Relaxed structures: RbMgBO3

One point defect at a time was put into RbMgBO3: O vacancy; Rb vacancy; B interstitial. The perfect cell has 24 atoms. Its lattice was held, and the atoms relaxed.

A neutral O vacancy in RbMgBO3 (P213), 24-atom cell, relaxed in r2SCAN (VASP):
23
Lattice="6.9289 0 0 0 6.9289 0 0 0 6.9289" pbc="T T T"
Rb 0.768 0.751 0.737
Mg 4.242 6.17 0.754
B 2.455 4.485 1.023
O 1.52 3.479 1.06
O 3.446 1.061 1.528
O 3.463 4.528 1.955
O 5.405 0.01 2.377
B 4.471 1.024 2.442
Mg 2.664 2.706 2.736
Rb 6.175 4.201 2.688
O 1.016 1.556 3.5
O 4.51 1.927 3.477
Mg 6.196 0.731 4.174
Rb 2.727 6.202 4.217
B 0.946 2.424 4.584
O 1.891 3.444 4.559
O 0.016 5.864 4.961
O 5.039 0.027 5.875
B 5.935 5.91 5.891
Mg 0.813 4.248 6.136
Rb 4.203 2.706 6.174
O 5.88 4.97 6.894
O 2.437 5.4 6.92

A neutral O vacancy in RbMgBO3 (P213), 24-atom cell, relaxed in PBEsol (VASP):
23
Lattice="6.926 0 0 0 6.926 0 0 0 6.926" pbc="T T T"
Rb 0.776 0.759 0.733
Mg 4.236 6.168 0.752
B 2.444 4.488 1.028
O 1.506 3.477 1.071
O 3.449 1.071 1.518
O 3.458 4.535 1.962
O 5.415 0.01 2.365
B 4.478 1.027 2.436
Mg 2.672 2.706 2.734
Rb 6.165 4.206 2.687
O 1.032 1.544 3.503
O 4.522 1.935 3.474
Mg 6.195 0.734 4.175
Rb 2.72 6.194 4.223
B 0.957 2.419 4.58
O 1.905 3.436 4.571
O 0.014 5.853 4.951
O 5.028 0.028 5.865
B 5.925 5.902 5.884
Mg 0.8 4.237 6.139
Rb 4.205 2.699 6.168
O 5.861 4.954 6.887
O 2.42 5.407 6.919

A neutral Rb vacancy in RbMgBO3 (P213), 24-atom cell, spin-polarized, relaxed in r2SCAN (VASP):
{"group": "R3", "cell": {"a": 9.799, "c": 12.001}, "sites": [["B", "3a", 0, 0, 0.8576], ["B", "9b", 0.096, 0.4021, 0.0496], ["Mg", "3a", 0, 0, 0.3738], ["Mg", "9b", 0.0246, 0.2597, 0.8713], ["O", "9b", 0.0231, 0.1966, 0.4772], ["O", "9b", 0.0634, 0.3477, 0.7085], ["O", "9b", 0.1458, 0.1336, 0.8573], ["O", "9b", 0.1954, 0.4526, 0.9596], ["Rb", "9b", 0.0944, 0.6896, 0.2966]]}

A neutral Rb vacancy in RbMgBO3 (P213), 24-atom cell, spin-polarized, relaxed in PBEsol (VASP):
{"group": "R3", "cell": {"a": 9.795, "c": 11.996}, "sites": [["B", "3a", 0, 0, 0.8564], ["B", "9b", 0.0963, 0.4019, 0.0499], ["Mg", "3a", 0, 0, 0.3757], ["Mg", "9b", 0.0245, 0.2603, 0.8712], ["O", "9b", 0.0222, 0.1962, 0.4782], ["O", "9b", 0.0639, 0.3476, 0.7079], ["O", "9b", 0.1464, 0.1341, 0.8562], ["O", "9b", 0.1971, 0.4522, 0.96], ["Rb", "9b", 0.094, 0.6888, 0.2964]]}

A neutral B interstitial in RbMgBO3 (P213), 24-atom cell, spin-polarized, relaxed in r2SCAN (VASP):
25
Lattice="6.9289 0 0 0 6.9289 0 0 0 6.9289" pbc="T T T"
O 2.305 5.186 0.043
Rb 1.283 0.796 0.14
Mg 4.016 5.96 0.684
B 2.349 4.294 1.097
O 1.434 3.287 1.169
O 3.523 0.756 1.636
O 3.407 4.34 1.977
O 0.132 6.31 2.002
B 6.066 0.133 2.131
B 4.641 0.912 2.446
Rb 6.079 3.93 2.735
Mg 2.642 2.518 2.826
O 0.98 1.478 3.65
O 4.494 1.751 3.551
Rb 2.514 6.078 4.039
Mg 6.061 0.828 4.531
B 0.932 2.482 4.571
O 1.906 3.43 4.622
O 6.847 5.913 5.164
O 6.779 2.531 5.437
O 4.808 6.864 5.923
B 5.748 5.855 5.982
Rb 4.134 2.636 6.307
Mg 0.621 4.234 6.28
O 5.621 4.862 6.916

A neutral B interstitial in RbMgBO3 (P213), 24-atom cell, spin-polarized, relaxed in PBEsol (VASP):
25
Lattice="6.926 0 0 0 6.926 0 0 0 6.926" pbc="T T T"
O 2.303 5.199 0.042
Rb 1.256 0.798 0.171
Mg 4.02 5.968 0.689
B 2.354 4.3 1.096
O 1.438 3.285 1.166
O 3.515 0.774 1.63
O 3.411 4.351 1.985
O 0.125 6.284 2.008
B 6.054 0.118 2.139
B 4.636 0.923 2.443
Rb 6.082 3.911 2.716
Mg 2.643 2.525 2.822
O 4.498 1.767 3.547
O 0.978 1.474 3.635
Rb 2.508 6.075 4.035
Mg 6.061 0.821 4.523
B 0.933 2.474 4.57
O 1.913 3.427 4.625
O 6.853 5.908 5.16
O 6.778 2.519 5.443
O 4.802 6.862 5.914
B 5.747 5.849 5.976
Rb 4.136 2.635 6.301
Mg 0.627 4.23 6.276
O 5.616 4.849 6.911
